Relaxed structures: SiGe7

Hydrostatic pressure was applied to SiGe7. The atoms and the lattice relaxed at each pressure.

SiGe7 (Cm), at 1 GPa, relaxed in r2SCAN (VASP):
{"group": "Cm", "cell": {"a": 14.756, "b": 3.954, "c": 6.848, "beta": 117.64}, "sites": [["Ge", "2a", 0.0316, 0.5, 0.8646], ["Ge", "2a", 0.216, 0, 0.5496], ["Ge", "2a", 0.2188, 0.5, 0.0517], ["Ge", "2a", 0.2809, 0.5, 0.4477], ["Ge", "2a", 0.2824, 0, 0.9486], ["Ge", "2a", 0.4688, 0.5, 0.6316], ["Ge", "2a", 0.4705, 0, 0.1411], ["Si", "2a", 0.0312, 0, 0.3651]]}

SiGe7 (Cm), at 1 GPa, relaxed in PBE (GPAW):
{"group": "Cm", "cell": {"a": 14.955, "b": 4.013, "c": 6.95, "beta": 117.68}, "sites": [["Ge", "2a", 0.0291, 0.5, 0.8582], ["Ge", "2a", 0.0314, 0, 0.3688], ["Ge", "2a", 0.2174, 0.5, 0.051], ["Ge", "2a", 0.2195, 0, 0.5527], ["Ge", "2a", 0.2811, 0, 0.9484], ["Ge", "2a", 0.2842, 0.5, 0.4502], ["Ge", "2a", 0.4685, 0, 0.1358], ["Si", "2a", 0.4688, 0.5, 0.6348]]}

SiGe7 (Cm), at 2 GPa, relaxed in r2SCAN (VASP):
{"group": "Cm", "cell": {"a": 14.697, "b": 3.938, "c": 6.82, "beta": 117.64}, "sites": [["Ge", "2a", 0.0295, 0.5, 0.8589], ["Ge", "2a", 0.0313, 0, 0.3685], ["Ge", "2a", 0.2176, 0.5, 0.0512], ["Ge", "2a", 0.2191, 0, 0.5522], ["Ge", "2a", 0.2813, 0, 0.9484], ["Ge", "2a", 0.2841, 0.5, 0.4503], ["Ge", "2a", 0.4684, 0, 0.1355], ["Si", "2a", 0.4687, 0.5, 0.635]]}

SiGe7 (Cm), at 2 GPa, relaxed in PBE (GPAW):
{"group": "Cm", "cell": {"a": 14.887, "b": 3.994, "c": 6.917, "beta": 117.68}, "sites": [["Ge", "2a", 0.0315, 0.5, 0.8642], ["Ge", "2a", 0.2158, 0, 0.5498], ["Ge", "2a", 0.2189, 0.5, 0.0516], ["Ge", "2a", 0.2805, 0.5, 0.4474], ["Ge", "2a", 0.2826, 0, 0.949], ["Ge", "2a", 0.4686, 0.5, 0.6312], ["Ge", "2a", 0.4709, 0, 0.1417], ["Si", "2a", 0.0312, 0, 0.3652]]}

SiGe7 (Cm), at 4 GPa, relaxed in r2SCAN (VASP):
{"group": "Cm", "cell": {"a": 14.59, "b": 3.909, "c": 6.768, "beta": 117.63}, "sites": [["Ge", "2a", 0.0316, 0.5, 0.8643], ["Ge", "2a", 0.2159, 0, 0.5498], ["Ge", "2a", 0.2187, 0.5, 0.0516], ["Ge", "2a", 0.2809, 0.5, 0.4481], ["Ge", "2a", 0.2826, 0, 0.9491], ["Ge", "2a", 0.4686, 0.5, 0.6313], ["Ge", "2a", 0.4705, 0, 0.1409], ["Si", "2a", 0.0313, 0, 0.3649]]}

SiGe7 (Cm), at 4 GPa, relaxed in PBE (GPAW):
{"group": "Cm", "cell": {"a": 14.763, "b": 3.959, "c": 6.856, "beta": 117.66}, "sites": [["Ge", "2a", 0.0291, 0.5, 0.8583], ["Ge", "2a", 0.0315, 0, 0.3689], ["Ge", "2a", 0.2173, 0.5, 0.051], ["Ge", "2a", 0.2194, 0, 0.5524], ["Ge", "2a", 0.2811, 0, 0.9485], ["Ge", "2a", 0.2843, 0.5, 0.4503], ["Ge", "2a", 0.4684, 0, 0.1358], ["Si", "2a", 0.4689, 0.5, 0.6348]]}
